Relaxed structures: GeSiO4

Films of GeSiO4 with (001) faces were cut to different thicknesses. Each has the bulk's composition, and bare surfaces. Indices refer to the conventional cell of the ordered crystal (P21). On the tetragonal axes of the simpler crystal in which Si and Ge aren't told apart, (001) is of the type {001}. The in-plane lattice was held at the bulk's, and all atoms relaxed.

GeSiO4 (P21), relaxed in PBE (GPAW):
{"group": "P2_1", "cell": {"a": 5.064, "b": 5.101, "c": 7.136, "beta": 90.26}, "sites": [["Ge", "2a", 0.437, 0.1945, 0.8717], ["O", "2a", 0.0085, 0.108, 0.4509], ["O", "2a", 0.0998, 0.2482, 0.8162], ["O", "2a", 0.3809, 0.7875, 0.3285], ["O", "2a", 0.4796, 0.8528, 0.9141], ["Si", "2a", 0.0644, 0.809, 0.3786]]}

The (001) surface of GeSiO4 (P21), 7.1 Å film, relaxed in PBE (GPAW):
12
Lattice="5.0641 0 0 0 5.1007 0 0 0 18.9647" pbc="T T F"
O 2.313 1.935 6.084
Ge 2.819 3.197 7.036
O 4.477 3.78 7.266
O 1.892 4.158 8.217
Si 0.285 4.18 8.603
O 5.03 0.602 9.113
O 0 3.153 9.852
Si 4.745 1.63 10.361
O 3.138 1.607 10.747
O 0.553 1.23 11.698
Ge 2.211 0.647 11.928
O 2.717 4.485 12.881

The (001) surface of GeSiO4 (P21), 14.3 Å film, relaxed in PBE (GPAW):
24
Lattice="5.0641 0 0 0 5.1007 0 0 0 26.109" pbc="T T F"
O 2.321 1.901 6.081
Ge 2.816 3.17 7.031
O 4.469 3.771 7.26
O 1.884 4.114 8.219
Si 0.278 4.152 8.602
O 5.038 0.573 9.122
O 5.026 3.123 9.841
Si 4.711 1.601 10.35
O 3.103 1.528 10.716
O 0.47 1.262 11.734
Ge 2.179 1.024 12.138
O 2.425 4.386 12.438
O 2.57 1.835 13.671
Ge 2.817 3.574 13.971
O 4.526 3.812 14.375
O 1.892 4.078 15.393
Si 0.285 4.151 15.759
O 5.034 0.572 16.268
O 5.022 3.124 16.987
Si 4.718 1.602 17.507
O 3.112 1.563 17.89
O 0.527 1.22 18.849
Ge 2.18 0.62 19.078
O 2.675 4.452 20.028

The (001) surface of GeSiO4 (P21), 21.4 Å film, relaxed in PBE (GPAW):
36
Lattice="5.0641 0 0 0 5.1007 0 0 0 33.2533" pbc="T T F"
O 2.32 1.892 6.063
Ge 2.813 3.161 7.014
O 4.465 3.766 7.242
O 1.88 4.1 8.204
Si 0.274 4.143 8.585
O 5.04 0.565 9.107
O 5.017 3.114 9.824
Si 4.708 1.592 10.335
O 3.101 1.511 10.7
O 0.468 1.26 11.72
Ge 2.176 1.015 12.125
O 2.41 4.376 12.431
O 2.578 1.825 13.656
Ge 2.808 3.566 13.963
O 4.513 3.824 14.369
O 1.88 4.045 15.39
Si 0.276 4.141 15.757
O 5.045 0.561 16.278
O 4.981 3.112 16.975
Si 4.686 1.59 17.496
O 3.082 1.495 17.863
O 0.448 1.274 18.884
Ge 2.154 1.015 19.29
O 2.384 4.375 19.597
O 2.552 1.825 20.822
Ge 2.785 3.565 21.128
O 4.493 3.811 21.533
O 1.86 4.061 22.553
Si 0.253 4.142 22.919
O 5.009 0.564 23.43
O 4.986 3.115 24.146
Si 4.687 1.593 24.668
O 3.081 1.55 25.049
O 0.496 1.216 26.012
Ge 2.148 0.611 26.24
O 2.641 4.443 27.191
